Relaxed structures: Sr2Bi2O2Se3

Films of Sr2Bi2O2Se3 with (010) faces were cut to different thicknesses. Each has the bulk's composition, and bare surfaces. The in-plane lattice was held at the bulk's, and all atoms relaxed.

Sr2Bi2O2Se3 (C2/m), relaxed in r2SCAN:
{"group": "C2/m", "cell": {"a": 13.565, "b": 4.1, "c": 9.581, "beta": 123.18}, "sites": [["Bi", "4i", 0.1913, 0.5, 0.1376], ["O", "4i", 0.1874, 0.5, 0.3521], ["Se", "2a", 0, 0, 0], ["Se", "4i", 0.1285, 0.5, 0.7142], ["Sr", "4i", 0.1069, 0, 0.3977]]}

The (010) surface of Sr2Bi2O2Se3 (C2/m), 4.1 Å film, relaxed in r2SCAN:
18
Lattice="11.5578 -0.0538 0 -1.7475 9.4188 0 0 0 15.0331" pbc="T T F"
O 8.625 1.402 6.245
O 1.185 7.963 6.245
Bi 2.268 0.514 6.325
Bi 7.543 8.851 6.325
Se 1.103 3.801 6.61
Se 8.708 5.564 6.61
Se 4.905 4.683 7.164
Sr 6.556 1.871 7.412
Sr 3.254 7.494 7.412
Sr 9.907 2.758 7.621
Sr -0.097 6.607 7.621
Se 0 0 7.869
Se 3.802 0.881 8.423
Se 6.008 8.484 8.423
Bi 2.637 4.169 8.708
Bi 7.173 5.196 8.708
O 7.838 3.227 8.788
O 1.972 6.138 8.788

The (010) surface of Sr2Bi2O2Se3 (C2/m), 4.1 Å film, relaxed in PBEsol:
18
Lattice="11.4311 0 0 -1.6852 9.2728 0 0 0 15.0331" pbc="T T F"
O 8.487 1.416 6.251
O 1.259 7.857 6.251
Bi 2.253 0.562 6.35
Bi 7.493 8.711 6.35
Se 1.133 3.72 6.545
Se 8.613 5.553 6.545
Se 4.873 4.636 7.158
Sr 6.494 1.864 7.482
Sr 3.252 7.409 7.482
Sr 9.811 2.772 7.552
Sr -0.065 6.501 7.552
Se 0 0 7.876
Se 3.74 0.917 8.488
Se 6.006 8.356 8.488
Bi 2.62 4.074 8.683
Bi 7.125 5.198 8.683
O 7.817 3.221 8.782
O 1.929 6.052 8.782

The (010) surface of Sr2Bi2O2Se3 (C2/m), 6.1 Å film, relaxed in r2SCAN:
27
Lattice="11.5578 -0.0538 0 -1.7475 9.4188 0 0 0 17.0663" pbc="T T F"
Sr 7.375 2.975 6.214
Sr 2.435 6.39 6.214
Se 4.905 4.683 6.338
O 9.165 1.481 6.526
O 0.645 7.884 6.526
Bi 2.108 0.477 6.563
Se 0.874 3.738 6.554
Se 8.937 5.627 6.554
Bi 7.703 8.888 6.563
Se 0 0 8.533
Se 3.922 0.891 8.533
Sr 10.035 2.848 8.533
O 7.5 3.286 8.533
Bi 2.862 3.982 8.533
Bi 6.949 5.383 8.533
O 2.31 6.079 8.533
Sr -0.225 6.517 8.533
Se 5.888 8.474 8.533
Bi 2.108 0.477 10.503
O 9.165 1.481 10.54
Se 0.874 3.738 10.512
Se 8.937 5.627 10.512
O 0.645 7.884 10.54
Bi 7.703 8.888 10.503
Se 4.905 4.683 10.728
Sr 7.375 2.975 10.852
Sr 2.435 6.39 10.852

The (010) surface of Sr2Bi2O2Se3 (C2/m), 6.1 Å film, relaxed in PBEsol:
27
Lattice="11.4311 0 0 -1.6852 9.2728 0 0 0 17.0663" pbc="T T F"
Sr 7.358 2.986 6.232
Sr 2.387 6.287 6.232
Se 4.873 4.636 6.366
O 9.112 1.495 6.521
O 0.634 7.778 6.521
Bi 2.086 0.55 6.58
Se 0.905 3.604 6.568
Se 8.84 5.669 6.568
Bi 7.66 8.723 6.58
Se 0 0 8.533
Se 3.938 0.901 8.533
Sr 9.954 2.805 8.533
O 7.471 3.272 8.533
Bi 2.918 3.902 8.533
Bi 6.828 5.371 8.533
O 2.274 6 8.533
Sr -0.208 6.468 8.533
Se 5.808 8.371 8.533
Bi 2.086 0.55 10.486
O 9.112 1.495 10.545
Se 0.905 3.604 10.498
Se 8.84 5.669 10.498
O 0.634 7.778 10.545
Bi 7.66 8.723 10.486
Se 4.873 4.636 10.7
Sr 7.358 2.986 10.834
Sr 2.387 6.287 10.834

The (010) surface of Sr2Bi2O2Se3 (C2/m), 8.1 Å film, relaxed in r2SCAN:
36
Lattice="11.5578 -0.0538 0 -1.7475 9.4188 0 0 0 19.0994" pbc="T T F"
Bi 2.107 0.388 6.307
Bi 7.703 8.977 6.307
O 8.923 1.537 6.357
O 0.887 7.828 6.357
Se 4.905 4.683 6.524
Sr 6.641 2.101 6.724
Sr 3.169 7.264 6.724
Se 0.894 3.859 6.807
Se 8.916 5.506 6.807
Se 0 0 8.04
Se 4.094 0.821 8.043
Se 5.716 8.544 8.043
Sr 9.78 2.736 8.306
Sr 0.03 6.629 8.306
Bi 2.891 4.132 8.468
Bi 6.92 5.233 8.468
O 7.275 3.145 8.699
O 2.535 6.22 8.699
O 9.188 1.484 10.4
O 0.623 7.881 10.4
Bi 2.015 0.55 10.632
Bi 7.796 8.815 10.632
Sr 6.683 1.893 10.794
Sr 3.128 7.472 10.794
Se 0.811 3.862 11.057
Se 4.905 4.683 11.059
Se 8.999 5.503 11.057
Se 4.011 0.823 12.293
Se 5.799 8.542 12.293
Sr 9.822 2.528 12.375
Sr -0.011 6.837 12.375
Se 0 0 12.575
O 7.539 3.092 12.742
O 2.271 6.273 12.742
Bi 2.798 4.295 12.793
Bi 7.013 5.07 12.793

The (010) surface of Sr2Bi2O2Se3 (C2/m), 8.1 Å film, relaxed in PBEsol:
36
Lattice="11.4311 0 0 -1.6852 9.2728 0 0 0 19.0994" pbc="T T F"
Bi 2.065 0.473 6.396
O 8.825 1.524 6.401
O 0.92 7.749 6.401
Bi 7.681 8.8 6.396
Se 4.873 4.636 6.524
Sr 6.571 2.074 6.762
Se 0.895 3.732 6.817
Se 8.85 5.54 6.817
Sr 3.175 7.199 6.762
Se 4.064 0.855 8.145
Se 5.682 8.418 8.145
Se 0 0 8.152
Sr 9.675 2.737 8.318
Sr 0.071 6.536 8.318
Bi 2.898 4.051 8.48
Bi 6.848 5.222 8.48
O 7.221 3.121 8.695
O 2.525 6.152 8.695
O 9.083 1.516 10.404
O 0.663 7.757 10.404
Bi 1.975 0.586 10.619
Bi 7.771 8.687 10.619
Sr 6.629 1.899 10.781
Sr 3.117 7.374 10.781
Se 4.873 4.636 10.948
Se 0.809 3.781 10.954
Se 8.937 5.492 10.954
Se 3.978 0.904 12.282
Sr 9.733 2.563 12.337
Sr 0.013 6.71 12.337
Se 5.768 8.369 12.282
Se 0 0 12.576
O 7.479 3.113 12.698
Bi 2.808 4.164 12.703
Bi 6.938 5.109 12.703
O 2.267 6.16 12.698
